Relaxed structures: MgScInS4

In MgScInS4, one S atom in 16 (next to 1 In, 2 Mg and 1 Sc) was replaced by As, Se or Sb. All runs used one cell of 28 atoms, in which the atoms and the lattice relaxed.

MgScInS4 (Imma), relaxed in r2SCAN+D3(BJ):
{"group": "Imma", "cell": {"a": 7.498, "b": 7.535, "c": 10.671}, "sites": [["In", "4e", 0, 0.25, 0.6332], ["Mg", "4c", 0.25, 0.25, 0.25], ["S", "8h", 0, 0.0201, 0.2396], ["S", "8i", 0.2351, 0.25, 0.0066], ["Sc", "4a", 0, 0, 0]]}

As substituting for S (next to 1 In, 2 Mg and 1 Sc) in MgScInS4 (Imma), 1 in 16, spin-polarized, relaxed in r2SCAN:
28
Lattice="-7.5073 0 0 0 -7.6473 0.0043 0 -0.0062 10.8028" pbc="T T T"
Sc 0 -0.015 0.006
S -5.744 -1.93 0.087
S -1.763 -1.93 0.087
In -3.754 -5.679 1.421
As 0 -3.737 2.543
S 0 -0.142 2.576
Mg -5.596 -1.763 2.714
Mg -1.911 -1.763 2.714
S -3.754 -3.646 2.83
S -3.754 -0.056 2.842
In 0 -5.778 4.029
S -5.503 -1.924 5.33
S -2.004 -1.924 5.33
Sc -3.754 -3.854 5.428
Sc -3.754 -0.016 5.447
S -5.494 -5.774 5.522
S -2.013 -5.774 5.522
In 0 -1.912 6.821
S -3.754 -7.534 8.013
S -3.754 -3.979 7.994
Mg -5.619 -5.77 8.105
Mg -1.889 -5.77 8.105
S 0 -4.002 8.132
S 0 -7.532 8.235
In -3.754 -1.933 9.374
S -5.741 -5.759 10.709
S -1.766 -5.759 10.709
Sc 0 -3.848 10.67

As substituting for S (next to 1 In, 2 Mg and 1 Sc) in MgScInS4 (Imma), 1 in 16, spin-polarized, relaxed in PBEsol (doubtful):
28
Lattice="-7.4361 0 0 0 -7.5507 0.0296 0 -0.0418 10.8174" pbc="T T T"
Sc 0 -0.001 0.017
S -5.677 -1.879 0.09
S -1.759 -1.879 0.09
In -3.718 -5.631 1.431
As 0 -3.683 2.559
S 0 -0.172 2.573
Mg -5.516 -1.788 2.697
Mg -1.92 -1.788 2.697
S -3.718 -3.638 2.869
S -3.718 -0.061 2.867
In 0 -5.706 4.056
S -5.452 -1.936 5.33
S -1.984 -1.936 5.33
Sc -3.718 -0.047 5.448
Sc -3.718 -3.838 5.467
S -5.447 -5.729 5.564
S -1.989 -5.729 5.564
In 0 -1.907 6.832
S -3.718 -7.456 8.017
S -3.718 -3.955 8.004
Mg -5.571 -5.723 8.139
Mg -1.865 -5.723 8.139
S 0 -3.963 8.188
S 0 -7.465 8.302
In -3.718 -1.92 9.372
S -5.694 -5.699 10.742
S -1.742 -5.699 10.742
Sc 0 -3.794 10.702

As substituting for S (next to 1 In, 2 Mg and 1 Sc) in MgScInS4 (Imma), 1 in 16, spin-polarized, relaxed in r2SCAN+D3(BJ):
28
Lattice="-7.4667 0 0 0 -7.6118 0.0041 0 -0.006 10.7508" pbc="T T T"
Sc 0 -0.014 0.009
S -5.711 -1.921 0.09
S -1.756 -1.921 0.09
In -3.733 -5.65 1.414
As 0 -3.715 2.534
S 0 -0.141 2.566
Mg -5.566 -1.755 2.698
Mg -1.901 -1.755 2.698
S -3.733 -3.625 2.815
S -3.733 -0.054 2.827
In 0 -5.751 4.011
S -5.476 -1.917 5.3
S -1.99 -1.917 5.3
Sc -3.733 -3.837 5.402
Sc -3.733 -0.019 5.42
S -5.467 -5.748 5.497
S -2 -5.748 5.497
In 0 -1.902 6.789
S -3.733 -7.498 7.976
S -3.733 -3.962 7.958
Mg -5.588 -5.743 8.067
Mg -1.878 -5.743 8.067
S 0 -3.986 8.088
S 0 -7.496 8.195
In -3.733 -1.924 9.329
Sc 0 -3.829 10.616
S -5.708 -5.732 10.655
S -1.759 -5.732 10.655

Se substituting for S (next to 1 In, 2 Mg and 1 Sc) in MgScInS4 (Imma), 1 in 16, relaxed in r2SCAN:
28
Lattice="-7.5544 0 0 0 -7.5988 0.0077 0 -0.011 10.7554" pbc="T T T"
S -5.781 -1.897 0.058
S -1.773 -1.897 0.058
In -3.777 -5.669 1.423
Se 0 -3.672 2.607
S 0 -0.178 2.567
Mg -5.621 -1.857 2.68
Mg -1.933 -1.857 2.68
S -3.777 -3.638 2.814
S -3.777 -0.106 2.812
In 0 -5.789 4.012
S -5.541 -1.902 5.318
S -2.014 -1.902 5.318
Sc -3.777 -3.805 5.385
Sc -3.777 -0.011 5.401
S -5.537 -5.718 5.477
S -2.018 -5.718 5.477
In 0 -1.904 6.802
S -3.777 -7.46 7.971
S -3.777 -3.959 7.955
Mg -5.659 -5.716 8.076
Mg -1.896 -5.716 8.076
S 0 -3.966 8.149
S 0 -7.461 8.187
In -3.777 -1.91 9.318
S -5.783 -5.711 10.681
S -1.772 -5.711 10.681
Sc 0 -3.809 10.698
Sc 0 -0.011 10.749

Se substituting for S (next to 1 In, 2 Mg and 1 Sc) in MgScInS4 (Imma), 1 in 16, relaxed in PBEsol:
28
Lattice="-7.5106 0 0 0 -7.5438 0.0089 0 -0.0127 10.6981" pbc="T T T"
S -5.754 -1.885 0.06
S -1.757 -1.885 0.06
In -3.755 -5.625 1.413
S 0 -0.181 2.545
Se 0 -3.64 2.584
Mg -5.585 -1.84 2.666
Mg -1.926 -1.84 2.666
S -3.755 -3.61 2.81
S -3.755 -0.101 2.807
In 0 -5.748 3.993
S -5.502 -1.891 5.288
S -2.009 -1.891 5.288
S -5.498 -5.678 5.449
S -2.012 -5.678 5.449
Sc -3.755 -3.781 5.358
Sc -3.755 -0.014 5.373
In 0 -1.89 6.763
S -3.755 -7.404 7.923
S -3.755 -3.936 7.906
Mg -5.626 -5.677 8.035
Mg -1.885 -5.677 8.035
S 0 -3.942 8.109
S 0 -7.406 8.154
In -3.755 -1.898 9.27
S -5.757 -5.672 10.626
S -1.753 -5.672 10.626
Sc 0 -3.783 10.636
Sc 0 -0.015 10.693

Se substituting for S (next to 1 In, 2 Mg and 1 Sc) in MgScInS4 (Imma), 1 in 16, relaxed in r2SCAN+D3(BJ):
28
Lattice="-7.5174 0 0 0 -7.5637 0.0072 0 -0.0103 10.6995" pbc="T T T"
S -5.751 -1.889 0.061
S -1.767 -1.889 0.061
In -3.759 -5.642 1.415
Se 0 -3.655 2.596
S 0 -0.18 2.556
Mg -5.593 -1.848 2.666
Mg -1.924 -1.848 2.666
S -3.759 -3.619 2.797
S -3.759 -0.106 2.795
In 0 -5.765 3.993
S -5.516 -1.892 5.287
S -2.002 -1.892 5.287
Sc -3.759 -3.787 5.357
Sc -3.759 -0.011 5.373
S -5.511 -5.69 5.45
S -2.006 -5.69 5.45
In 0 -1.895 6.765
S -3.759 -7.423 7.933
S -3.759 -3.942 7.917
Mg -5.631 -5.689 8.034
Mg -1.886 -5.689 8.034
S 0 -7.424 8.141
S 0 -3.949 8.103
In -3.759 -1.901 9.271
S -5.753 -5.684 10.623
S -1.765 -5.684 10.623
Sc 0 -3.79 10.642
Sc 0 -0.011 10.693

Sb substituting for S (next to 1 In, 2 Mg and 1 Sc) in MgScInS4 (Imma), 1 in 16, spin-polarized, relaxed in r2SCAN:
28
Lattice="-7.5137 0 0 0 -7.653 0.0438 0 -0.0623 10.9246" pbc="T T T"
S -5.734 -1.893 0.065
S -1.78 -1.893 0.065
In -3.757 -5.673 1.43
S 0 -0.22 2.592
Sb 0 -3.781 2.677
Mg -5.513 -1.75 2.691
Mg -2 -1.75 2.691
S -3.757 -7.658 2.938
S -3.757 -3.672 2.891
In 0 -5.951 4.221
S -5.503 -1.962 5.401
S -2.011 -1.962 5.401
Sc -3.757 -3.889 5.529
Sc -3.757 -0.067 5.542
S -5.483 -5.835 5.671
S -2.03 -5.835 5.671
In 0 -1.953 6.897
S -3.757 -7.577 8.14
S -3.757 -4.02 8.093
Mg -5.618 -5.825 8.237
Mg -1.895 -5.825 8.237
S 0 -4.043 8.227
S 0 -7.587 8.379
In -3.757 -1.966 9.455
Sc 0 -3.852 10.744
S -5.75 -5.791 10.84
S -1.764 -5.791 10.84
Sc 0 -7.707 10.964

Sb substituting for S (next to 1 In, 2 Mg and 1 Sc) in MgScInS4 (Imma), 1 in 16, spin-polarized, relaxed in PBEsol:
28
Lattice="-7.4677 0 0 0 -7.5801 0.0513 0 -0.0726 10.883" pbc="T T T"
Sc 0 -7.574 0.057
S -5.703 -1.88 0.08
S -1.765 -1.88 0.08
In -3.734 -5.607 1.425
Sb 0 -3.748 2.639
S 0 -0.226 2.58
Mg -5.465 -1.729 2.684
Mg -2.003 -1.729 2.684
S -3.734 -3.634 2.903
S -3.734 -7.563 2.954
In 0 -5.891 4.22
S -5.468 -1.963 5.364
S -2 -1.963 5.364
Sc -3.734 -3.867 5.519
Sc -3.734 -0.084 5.513
S -5.446 -5.79 5.661
S -2.022 -5.79 5.661
In 0 -1.931 6.862
S -3.734 -7.516 8.101
S -3.734 -3.995 8.059
Mg -5.582 -5.782 8.217
Mg -1.885 -5.782 8.217
S 0 -4.018 8.189
S 0 -7.521 8.377
In -3.734 -1.954 9.427
Sc 0 -3.819 10.674
S -5.728 -5.74 10.81
S -1.74 -5.74 10.81

Sb substituting for S (next to 1 In, 2 Mg and 1 Sc) in MgScInS4 (Imma), 1 in 16, spin-polarized, relaxed in r2SCAN+D3(BJ):
28
Lattice="-7.4738 0 0 0 -7.6154 0.0435 0 -0.0617 10.8745" pbc="T T T"
S -5.7 -1.882 0.07
S -1.774 -1.882 0.07
In -3.737 -5.644 1.423
S 0 -0.22 2.581
Sb 0 -3.767 2.665
Mg -5.484 -1.744 2.68
Mg -1.99 -1.744 2.68
S -3.737 -7.617 2.925
S -3.737 -3.652 2.877
In 0 -5.927 4.204
S -5.478 -1.953 5.369
S -1.996 -1.953 5.369
Sc -3.737 -3.87 5.502
Sc -3.737 -0.068 5.515
S -5.457 -5.805 5.648
S -2.017 -5.805 5.648
In 0 -1.943 6.864
S -3.737 -7.54 8.104
S -3.737 -4.001 8.057
Mg -5.588 -5.796 8.201
Mg -1.886 -5.796 8.201
S 0 -4.025 8.185
S 0 -7.549 8.339
In -3.737 -1.956 9.412
Sc 0 -3.829 10.694
S -5.717 -5.761 10.787
S -1.757 -5.761 10.787
Sc 0 -7.667 10.914
